Relaxed structures: Ba2LaNbO6

In Ba2LaNbO6, every Ba atom was replaced by Mg, Sn or Pb. Each began in the structure of Ba2LaNbO6, and the atoms and the lattice relaxed within its symmetry.

Pb2LaNbO6 (C2/m), held on the lattice of Ba2LaNbO6, relaxed in PBE (VASP):
{"group": "C2/m", "cell": {"a": 10.607, "b": 6.138, "c": 6.205, "beta": 125.11}, "sites": [["La", "2c", 0, 0, 0.5], ["Nb", "2b", 0, 0.5, 0], ["O", "4i", 0.2195, 0.5, 0.3133], ["O", "8j", 0.0609, 0.2661, 0.8376], ["Pb", "4i", 0.2471, 0, 0.206]]}
